Relaxed structures: GeSi8C

Biaxial strain was applied to GeSi8C in the (10-10) plane. Positive strain is tensile. Indices refer to the conventional cell of the ordered crystal (R3m). The atoms and the rest of the lattice relaxed, so that the only stress is the imposed one.

GeSi8C (R3m), relaxed in r2SCAN+SOC:
{"group": "R3m", "cell": {"a": 3.728, "c": 45.931}, "sites": [["C", "3a", 0, 0, 0.6513], ["Ge", "3a", 0, 0, 0.4486], ["Si", "3a", 0, 0, 0.045], ["Si", "3a", 0, 0, 0.0959], ["Si", "3a", 0, 0, 0.2547], ["Si", "3a", 0, 0, 0.3057], ["Si", "3a", 0, 0, 0.5006], ["Si", "3a", 0, 0, 0.6929], ["Si", "3a", 0, 0, 0.852], ["Si", "3a", 0, 0, 0.9033]]}

GeSi8C (R3m), +0.5% biaxial strain in the (10-10) plane, relaxed in r2SCAN:
{"group": "Cm", "cell": {"a": 6.438, "b": 3.747, "c": 15.533, "beta": 97.88}, "sites": [["C", "2a", 0.1506, 0.5, 0.954], ["Ge", "2a", 0.4488, 0, 0.3458], ["Si", "2a", 0.0002, 0.5, 0.5017], ["Si", "2a", 0.0453, 0, 0.1349], ["Si", "2a", 0.0952, 0, 0.2877], ["Si", "2a", 0.1923, 0.5, 0.0786], ["Si", "2a", 0.2553, 0, 0.7642], ["Si", "2a", 0.3068, 0, 0.9171], ["Si", "2a", 0.3524, 0.5, 0.5562], ["Si", "2a", 0.4031, 0.5, 0.7097]]}

GeSi8C (R3m), +0.5% biaxial strain in the (10-10) plane, relaxed in PBEsol:
{"group": "Cm", "cell": {"a": 6.409, "b": 3.732, "c": 15.53, "beta": 97.81}, "sites": [["C", "2a", 0.3492, 0, 0.0468], ["Ge", "2a", 0.051, 0.5, 0.6538], ["Si", "2a", 0.097, 0, 0.2898], ["Si", "2a", 0.1474, 0, 0.443], ["Si", "2a", 0.1933, 0.5, 0.0821], ["Si", "2a", 0.2446, 0.5, 0.2348], ["Si", "2a", 0.3078, 0, 0.9225], ["Si", "2a", 0.4051, 0.5, 0.7133], ["Si", "2a", 0.4546, 0.5, 0.8655], ["Si", "2a", 0.4999, 0, 0.4982]]}

GeSi8C (R3m), +0.5% biaxial strain in the (10-10) plane, relaxed in HSE12s:
{"group": "Cm", "cell": {"a": 6.418, "b": 3.735, "c": 15.512, "beta": 97.86}, "sites": [["C", "2a", 0.1507, 0.5, 0.9539], ["Ge", "2a", 0.4488, 0, 0.3458], ["Si", "2a", 0.0002, 0.5, 0.5019], ["Si", "2a", 0.0452, 0, 0.1345], ["Si", "2a", 0.095, 0, 0.2872], ["Si", "2a", 0.1922, 0.5, 0.078], ["Si", "2a", 0.2554, 0, 0.7646], ["Si", "2a", 0.3068, 0, 0.9175], ["Si", "2a", 0.3525, 0.5, 0.5565], ["Si", "2a", 0.4031, 0.5, 0.71]]}

GeSi8C (R3m), +0.5% biaxial strain in the (10-10) plane, relaxed in HSE06:
{"group": "Cm", "cell": {"a": 6.425, "b": 3.74, "c": 15.53, "beta": 97.86}, "sites": [["C", "2a", 0.3493, 0, 0.0462], ["Ge", "2a", 0.0511, 0.5, 0.6542], ["Si", "2a", 0.097, 0, 0.2901], ["Si", "2a", 0.1475, 0, 0.4435], ["Si", "2a", 0.1932, 0.5, 0.0825], ["Si", "2a", 0.2447, 0.5, 0.2354], ["Si", "2a", 0.3077, 0, 0.9219], ["Si", "2a", 0.405, 0.5, 0.7128], ["Si", "2a", 0.4548, 0.5, 0.8654], ["Si", "2a", 0.4998, 0, 0.4981]]}

GeSi8C (R3m), +1% biaxial strain in the (10-10) plane, relaxed in r2SCAN:
{"group": "Cm", "cell": {"a": 6.42, "b": 3.765, "c": 15.606, "beta": 97.75}, "sites": [["C", "2a", 0.15, 0.5, 0.9543], ["Ge", "2a", 0.4491, 0, 0.3458], ["Si", "2a", 0.0454, 0, 0.1349], ["Si", "2a", 0.0944, 0, 0.2875], ["Si", "2a", 0.1917, 0.5, 0.0785], ["Si", "2a", 0.2559, 0, 0.7643], ["Si", "2a", 0.3078, 0, 0.9171], ["Si", "2a", 0.3528, 0.5, 0.5562], ["Si", "2a", 0.4029, 0.5, 0.7097], ["Si", "2a", 0.4998, 0, 0.5016]]}

GeSi8C (R3m), +1% biaxial strain in the (10-10) plane, relaxed in PBEsol:
{"group": "Cm", "cell": {"a": 6.388, "b": 3.75, "c": 15.602, "beta": 97.65}, "sites": [["C", "2a", 0.3495, 0, 0.0466], ["Ge", "2a", 0.0507, 0.5, 0.6538], ["Si", "2a", 0.0004, 0.5, 0.4983], ["Si", "2a", 0.0974, 0, 0.2899], ["Si", "2a", 0.1471, 0, 0.443], ["Si", "2a", 0.1926, 0.5, 0.0821], ["Si", "2a", 0.2441, 0.5, 0.2347], ["Si", "2a", 0.3082, 0, 0.9226], ["Si", "2a", 0.4058, 0.5, 0.7135], ["Si", "2a", 0.4541, 0.5, 0.8655]]}

GeSi8C (R3m), +1% biaxial strain in the (10-10) plane, relaxed in HSE12s:
{"group": "Cm", "cell": {"a": 6.4, "b": 3.754, "c": 15.585, "beta": 97.73}, "sites": [["C", "2a", 0.1502, 0.5, 0.9542], ["Ge", "2a", 0.4491, 0, 0.3458], ["Si", "2a", 0.0454, 0, 0.1345], ["Si", "2a", 0.0943, 0, 0.2871], ["Si", "2a", 0.1917, 0.5, 0.078], ["Si", "2a", 0.2559, 0, 0.7647], ["Si", "2a", 0.3077, 0, 0.9175], ["Si", "2a", 0.3529, 0.5, 0.5566], ["Si", "2a", 0.4029, 0.5, 0.7099], ["Si", "2a", 0.4998, 0, 0.5018]]}

GeSi8C (R3m), +1% biaxial strain in the (10-10) plane, relaxed in HSE06:
{"group": "Cm", "cell": {"a": 6.407, "b": 3.758, "c": 15.602, "beta": 97.73}, "sites": [["C", "2a", 0.1502, 0.5, 0.9541], ["Ge", "2a", 0.4492, 0, 0.3458], ["Si", "2a", 0.0454, 0, 0.1346], ["Si", "2a", 0.0943, 0, 0.2871], ["Si", "2a", 0.1917, 0.5, 0.078], ["Si", "2a", 0.2559, 0, 0.7647], ["Si", "2a", 0.3077, 0, 0.9175], ["Si", "2a", 0.3529, 0.5, 0.5566], ["Si", "2a", 0.4028, 0.5, 0.7099], ["Si", "2a", 0.4998, 0, 0.5018]]}

GeSi8C (R3m), +1.5% biaxial strain in the (10-10) plane, relaxed in r2SCAN:
{"group": "Cm", "cell": {"a": 6.403, "b": 3.784, "c": 15.679, "beta": 97.64}, "sites": [["C", "2a", 0.1494, 0.5, 0.9546], ["Ge", "2a", 0.4493, 0, 0.3457], ["Si", "2a", 0.0455, 0, 0.1349], ["Si", "2a", 0.0938, 0, 0.2874], ["Si", "2a", 0.1911, 0.5, 0.0784], ["Si", "2a", 0.2565, 0, 0.7644], ["Si", "2a", 0.3088, 0, 0.9171], ["Si", "2a", 0.3532, 0.5, 0.5563], ["Si", "2a", 0.4029, 0.5, 0.7096], ["Si", "2a", 0.4995, 0, 0.5016]]}

GeSi8C (R3m), +1.5% biaxial strain in the (10-10) plane, relaxed in PBEsol:
{"group": "Cm", "cell": {"a": 6.367, "b": 3.769, "c": 15.673, "beta": 97.5}, "sites": [["C", "2a", 0.3497, 0, 0.0463], ["Ge", "2a", 0.0503, 0.5, 0.6538], ["Si", "2a", 0.0009, 0.5, 0.4984], ["Si", "2a", 0.0977, 0, 0.29], ["Si", "2a", 0.1467, 0, 0.4429], ["Si", "2a", 0.192, 0.5, 0.0821], ["Si", "2a", 0.2436, 0.5, 0.2346], ["Si", "2a", 0.3087, 0, 0.9227], ["Si", "2a", 0.4066, 0.5, 0.7136], ["Si", "2a", 0.4537, 0.5, 0.8655]]}

GeSi8C (R3m), +1.5% biaxial strain in the (10-10) plane, relaxed in r2SCAN+SOC:
{"group": "Cm", "cell": {"a": 6.403, "b": 3.784, "c": 15.679, "beta": 97.64}, "sites": [["C", "2a", 0.1494, 0.5, 0.9546], ["Ge", "2a", 0.4493, 0, 0.3457], ["Si", "2a", 0.0455, 0, 0.1349], ["Si", "2a", 0.0938, 0, 0.2874], ["Si", "2a", 0.1911, 0.5, 0.0784], ["Si", "2a", 0.2565, 0, 0.7644], ["Si", "2a", 0.3088, 0, 0.9171], ["Si", "2a", 0.3532, 0.5, 0.5563], ["Si", "2a", 0.4029, 0.5, 0.7096], ["Si", "2a", 0.4995, 0, 0.5015]]}

GeSi8C (R3m), +1.5% biaxial strain in the (10-10) plane, relaxed in HSE12s:
{"group": "Cm", "cell": {"a": 6.384, "b": 3.773, "c": 15.657, "beta": 97.61}, "sites": [["C", "2a", 0.1497, 0.5, 0.9544], ["Ge", "2a", 0.4494, 0, 0.3458], ["Si", "2a", 0.0455, 0, 0.1345], ["Si", "2a", 0.0937, 0, 0.2869], ["Si", "2a", 0.1912, 0.5, 0.0779], ["Si", "2a", 0.2564, 0, 0.7648], ["Si", "2a", 0.3086, 0, 0.9175], ["Si", "2a", 0.3533, 0.5, 0.5566], ["Si", "2a", 0.4027, 0.5, 0.7099], ["Si", "2a", 0.4995, 0, 0.5017]]}

GeSi8C (R3m), +1.5% biaxial strain in the (10-10) plane, relaxed in HSE06:
{"group": "Cm", "cell": {"a": 6.39, "b": 3.777, "c": 15.675, "beta": 97.61}, "sites": [["C", "2a", 0.1497, 0.5, 0.9543], ["Ge", "2a", 0.4494, 0, 0.3458], ["Si", "2a", 0.0456, 0, 0.1346], ["Si", "2a", 0.0937, 0, 0.2869], ["Si", "2a", 0.1912, 0.5, 0.078], ["Si", "2a", 0.2564, 0, 0.7648], ["Si", "2a", 0.3086, 0, 0.9175], ["Si", "2a", 0.3533, 0.5, 0.5566], ["Si", "2a", 0.4027, 0.5, 0.7098], ["Si", "2a", 0.4995, 0, 0.5017]]}

GeSi8C (R3m), +1.5% biaxial strain in the (10-10) plane, other dimensions held, relaxed in r2SCAN:
{"group": "Cm", "cell": {"a": 6.457, "b": 3.784, "c": 15.688, "beta": 97.89}, "sites": [["C", "2a", 0.3501, 0, 0.0453], ["Ge", "2a", 0.051, 0.5, 0.6544], ["Si", "2a", 0.0002, 0.5, 0.4983], ["Si", "2a", 0.097, 0, 0.2903], ["Si", "2a", 0.1472, 0, 0.4439], ["Si", "2a", 0.1921, 0.5, 0.0829], ["Si", "2a", 0.2441, 0.5, 0.2358], ["Si", "2a", 0.3082, 0, 0.9214], ["Si", "2a", 0.4056, 0.5, 0.7125], ["Si", "2a", 0.4545, 0.5, 0.8652]]}

GeSi8C (R3m), +1.5% biaxial strain in the (10-10) plane, other dimensions held, relaxed in PBEsol:
{"group": "Cm", "cell": {"a": 6.431, "b": 3.769, "c": 15.686, "beta": 97.85}, "sites": [["C", "2a", 0.3497, 0, 0.0461], ["Ge", "2a", 0.0507, 0.5, 0.654], ["Si", "2a", 0.0004, 0.5, 0.4982], ["Si", "2a", 0.0974, 0, 0.2899], ["Si", "2a", 0.1471, 0, 0.4432], ["Si", "2a", 0.1925, 0.5, 0.0822], ["Si", "2a", 0.2442, 0.5, 0.2349], ["Si", "2a", 0.3081, 0, 0.9224], ["Si", "2a", 0.4058, 0.5, 0.7133], ["Si", "2a", 0.4542, 0.5, 0.8656]]}

GeSi8C (R3m), +1.5% biaxial strain in the (10-10) plane, other dimensions held, relaxed in HSE12s:
{"group": "Cm", "cell": {"a": 6.438, "b": 3.773, "c": 15.667, "beta": 97.87}, "sites": [["C", "2a", 0.3499, 0, 0.0455], ["Ge", "2a", 0.0509, 0.5, 0.6544], ["Si", "2a", 0.0002, 0.5, 0.4981], ["Si", "2a", 0.0971, 0, 0.29], ["Si", "2a", 0.1471, 0, 0.4435], ["Si", "2a", 0.1922, 0.5, 0.0826], ["Si", "2a", 0.2441, 0.5, 0.2354], ["Si", "2a", 0.3082, 0, 0.9219], ["Si", "2a", 0.4057, 0.5, 0.7129], ["Si", "2a", 0.4546, 0.5, 0.8656]]}

GeSi8C (R3m), +1.5% biaxial strain in the (10-10) plane, other dimensions held, relaxed in HSE06:
{"group": "Cm", "cell": {"a": 6.445, "b": 3.777, "c": 15.685, "beta": 97.87}, "sites": [["C", "2a", 0.3499, 0, 0.0456], ["Ge", "2a", 0.0509, 0.5, 0.6544], ["Si", "2a", 0.0002, 0.5, 0.4982], ["Si", "2a", 0.0972, 0, 0.2901], ["Si", "2a", 0.1471, 0, 0.4435], ["Si", "2a", 0.1923, 0.5, 0.0826], ["Si", "2a", 0.2441, 0.5, 0.2354], ["Si", "2a", 0.3082, 0, 0.9219], ["Si", "2a", 0.4057, 0.5, 0.7129], ["Si", "2a", 0.4545, 0.5, 0.8655]]}
